Relaxed structures: MgI2

Sheets with different numbers of (0001) layers were taken from layered MgI2, stacked as in the bulk. Each sheet stands free in vacuum, and its atoms and in-plane lattice relaxed.

A sheet of MgI2 (P-3m1), 1 layer, relaxed in LDA (Quantum ESPRESSO):
3
Lattice="4.0704 0 0 -2.0352 3.5251 0 0 0 16.3521" pbc="T T F"
I 2.035 1.175 6.519
Mg 0 0 8.176
I 0 2.35 9.834

A sheet of MgI2 (P-3m1), 2 layers, relaxed in LDA (Quantum ESPRESSO):
6
Lattice="4.073 0 0 -2.0365 3.5273 0 0 0 23.1776" pbc="T T F"
I 2.037 1.176 6.59
Mg 0 0 8.246
I 0 2.352 9.905
I 2.037 1.176 13.272
Mg 0 0 14.932
I 0 2.352 16.588

A sheet of MgI2 (P-3m1), 4 layers, relaxed in r2SCAN+D3(BJ) (VASP):
12
Lattice="4.1521 0 0 -2.0761 3.5958 0 0 0 36.8287" pbc="T T F"
I 2.076 1.199 6.445
Mg 0 0 8.113
I 0 2.397 9.777
I 2.076 1.199 13.326
Mg 0 0 14.988
I 0 2.397 16.649
I 2.076 1.199 20.18
Mg 0 0 21.841
I 0 2.397 23.502
I 2.076 1.199 27.052
Mg 0 0 28.716
I 0 2.397 30.383

A sheet of MgI2 (P-3m1), 4 layers, relaxed in PBE+D3(BJ) (VASP):
12
Lattice="4.1227 0 0 -2.0614 3.5704 0 0 0 36.8287" pbc="T T F"
I 2.061 1.19 6.49
Mg 0 0 8.171
I 0 2.38 9.849
I 2.061 1.19 13.328
Mg 0 0 15.003
I 0 2.38 16.679
I 2.061 1.19 20.15
Mg 0 0 21.825
I 0 2.38 23.501
I 2.061 1.19 26.98
Mg 0 0 28.658
I 0 2.38 30.339

A sheet of MgI2 (P-3m1), 4 layers, relaxed in LDA (Quantum ESPRESSO):
12
Lattice="4.0741 0 0 -2.0371 3.5283 0 0 0 36.8287" pbc="T T F"
I 2.037 1.176 6.72
Mg 0 0 8.377
I 0 2.352 10.037
I 2.037 1.176 13.409
Mg 0 0 15.066
I 0 2.352 16.724
I 2.037 1.176 20.104
Mg 0 0 21.762
I 0 2.352 23.42
I 2.037 1.176 26.792
Mg 0 0 28.452
I 0 2.352 30.108
